Relaxed structures: LiPdH

One point defect at a time was put into LiPdH: H vacancy; Li vacancy; O interstitial. The perfect cell has 48 atoms. Its lattice was held, and the atoms relaxed.

LiPdH (P4/mmm), relaxed in r2SCAN:
{"group": "P4/mmm", "cell": {"a": 2.777, "c": 3.924}, "sites": [["H", "1b", 0, 0, 0.5], ["Li", "1a", 0, 0, 0], ["Pd", "1d", 0.5, 0.5, 0.5]]}

LiPdH (P4/mmm), relaxed in PBEsol:
{"group": "P4/mmm", "cell": {"a": 2.756, "c": 3.926}, "sites": [["H", "1b", 0, 0, 0.5], ["Li", "1a", 0, 0, 0], ["Pd", "1d", 0.5, 0.5, 0.5]]}

A neutral H vacancy in LiPdH (P4/mmm), 48-atom cell, relaxed in r2SCAN:
{"group": "I4/mmm", "cell": {"a": 11.109, "c": 7.848}, "sites": [["H", "2b", 0, 0, 0.5], ["H", "4c", 0, 0.5, 0], ["H", "8h", 0.2488, 0.2488, 0.5], ["H", "8i", 0, 0.2347, 0], ["H", "8j", 0, 0.2419, 0.5], ["Li", "4d", 0, 0.5, 0.25], ["Li", "4e", 0, 0, 0.2361], ["Li", "8f", 0.25, 0.25, 0.25], ["Li", "16n", 0, 0.2503, 0.2487], ["Pd", "8h", 0.1253, 0.1253, 0.5], ["Pd", "8h", 0.1269, 0.1269, 0], ["Pd", "16l", 0.1239, 0.3753, 0.5]]}

A neutral H vacancy in LiPdH (P4/mmm), 48-atom cell, relaxed in PBEsol:
{"group": "I4/mmm", "cell": {"a": 11.025, "c": 7.852}, "sites": [["H", "2b", 0, 0, 0.5], ["H", "4c", 0, 0.5, 0], ["H", "8h", 0.2498, 0.2498, 0.5], ["H", "8i", 0, 0.2404, 0], ["H", "8j", 0, 0.2463, 0.5], ["Li", "4d", 0, 0.5, 0.25], ["Li", "4e", 0, 0, 0.2381], ["Li", "8f", 0.25, 0.25, 0.25], ["Li", "16n", 0, 0.2496, 0.249], ["Pd", "8h", 0.1251, 0.1251, 0.5], ["Pd", "8h", 0.126, 0.126, 0], ["Pd", "16l", 0.1243, 0.3751, 0.5]]}

A neutral Li vacancy in LiPdH (P4/mmm), 48-atom cell, relaxed in r2SCAN:
{"group": "I4/mmm", "cell": {"a": 11.109, "c": 7.848}, "sites": [["H", "4d", 0, 0.5, 0.25], ["H", "4e", 0, 0, 0.2428], ["H", "8f", 0.25, 0.25, 0.25], ["H", "16n", 0, 0.2516, 0.2503], ["Li", "2b", 0, 0, 0.5], ["Li", "4c", 0, 0.5, 0], ["Li", "8h", 0.2497, 0.2497, 0.5], ["Li", "8i", 0, 0.23, 0], ["Li", "8j", 0, 0.2505, 0.5], ["Pd", "16k", 0.1252, 0.3748, 0.25], ["Pd", "16m", 0.1248, 0.1248, 0.2572]]}

A neutral Li vacancy in LiPdH (P4/mmm), 48-atom cell, relaxed in PBEsol:
{"group": "I4/mmm", "cell": {"a": 11.025, "c": 7.852}, "sites": [["H", "4d", 0, 0.5, 0.25], ["H", "4e", 0, 0, 0.2391], ["H", "8f", 0.25, 0.25, 0.25], ["H", "16n", 0, 0.2507, 0.2506], ["Li", "2b", 0, 0, 0.5], ["Li", "4c", 0, 0.5, 0], ["Li", "8h", 0.25, 0.25, 0.5], ["Li", "8i", 0, 0.2303, 0], ["Li", "8j", 0, 0.2509, 0.5], ["Pd", "16k", 0.1252, 0.3748, 0.25], ["Pd", "16m", 0.1248, 0.1248, 0.2574]]}

A neutral O interstitial in LiPdH (P4/mmm), 48-atom cell, relaxed in r2SCAN:
{"group": "I4/mmm", "cell": {"a": 11.109, "c": 7.848}, "sites": [["H", "16k", 0.122, 0.378, 0.25], ["H", "16m", 0.1323, 0.1323, 0.2426], ["Li", "8h", 0.115, 0.115, 0.5], ["Li", "8h", 0.1264, 0.1264, 0], ["Li", "16l", 0.1236, 0.3708, 0.5], ["O", "2b", 0, 0, 0.5], ["Pd", "4d", 0, 0.5, 0.25], ["Pd", "4e", 0, 0, 0.2127], ["Pd", "8f", 0.25, 0.25, 0.25], ["Pd", "16n", 0, 0.2514, 0.2388]]}

A neutral O interstitial in LiPdH (P4/mmm), 48-atom cell, relaxed in PBEsol:
{"group": "I4/mmm", "cell": {"a": 11.025, "c": 7.852}, "sites": [["H", "16k", 0.1238, 0.3762, 0.25], ["H", "16m", 0.1302, 0.1302, 0.2577], ["Li", "8h", 0.1162, 0.1162, 0], ["Li", "8h", 0.127, 0.127, 0.5], ["Li", "16l", 0.1232, 0.3711, 0], ["O", "2a", 0, 0, 0], ["Pd", "4d", 0, 0.5, 0.25], ["Pd", "4e", 0, 0, 0.2838], ["Pd", "8f", 0.25, 0.25, 0.25], ["Pd", "16n", 0, 0.2513, 0.261]]}
